Relaxed structures: NbW2Mo2

Films of NbW2Mo2 with (010) faces were cut to different thicknesses. Each has the bulk's composition, and bare surfaces. Indices refer to the conventional cell of the ordered crystal (Fmmm). The in-plane lattice was held at the bulk's, and all atoms relaxed.

NbW2Mo2 (Fmmm), relaxed in PBEsol (VASP):
{"group": "Fmmm", "cell": {"a": 3.161, "b": 4.475, "c": 22.434}, "sites": [["Mo", "8i", 0, 0, 0.2988], ["Nb", "4b", 0, 0, 0.5], ["W", "8i", 0, 0, 0.103]]}

The (010) surface of NbW2Mo2 (Fmmm), 4.5 Å film, relaxed in PBEsol (VASP):
10
Lattice="11.3276 -0.0039 0 -0.44 3.1304 0 0 0 15.2379" pbc="T T F"
Nb 0 0 6.42
W 8.941 1.257 6.613
W 1.946 1.87 6.613
Mo 4.409 0.62 6.659
Mo 6.478 2.507 6.659
W 2.166 0.304 8.625
Mo 6.698 0.942 8.579
Mo 4.189 2.185 8.579
W 8.721 2.822 8.625
Nb -0.22 1.565 8.818

The (010) surface of NbW2Mo2 (Fmmm), 6.7 Å film, relaxed in PBEsol (VASP):
15
Lattice="11.3276 -0.0039 0 -0.44 3.1304 0 0 0 17.4759" pbc="T T F"
Nb 0 0 6.416
Mo 4.462 0.627 6.603
W 8.825 1.24 6.584
W 2.063 1.886 6.584
Mo 6.425 2.499 6.603
W 2.231 0.314 8.738
Mo 6.664 0.937 8.738
Nb -0.22 1.565 8.738
Mo 4.224 2.19 8.738
W 8.656 2.813 8.738
Mo 4.462 0.627 10.873
W 8.825 1.24 10.892
W 2.063 1.886 10.892
Mo 6.425 2.499 10.873
Nb 0 0 11.059

The (010) surface of NbW2Mo2 (Fmmm), 9.0 Å film, relaxed in PBEsol (VASP):
20
Lattice="11.3276 -0.0039 0 -0.44 3.1304 0 0 0 19.7138" pbc="T T F"
Nb 0 0 6.452
Mo 4.454 0.626 6.605
W 8.823 1.24 6.598
W 2.065 1.886 6.598
Mo 6.434 2.5 6.605
W 2.261 0.318 8.734
Mo 6.649 0.935 8.742
Nb -0.22 1.565 8.717
Mo 4.238 2.192 8.742
W 8.626 2.809 8.734
Nb 0 0 10.996
Mo 4.458 0.627 10.972
W 8.846 1.243 10.98
W 2.041 1.883 10.98
Mo 6.429 2.5 10.972
W 2.285 0.321 13.115
Mo 6.654 0.935 13.109
Mo 4.234 2.191 13.109
W 8.603 2.805 13.115
Nb -0.22 1.565 13.262
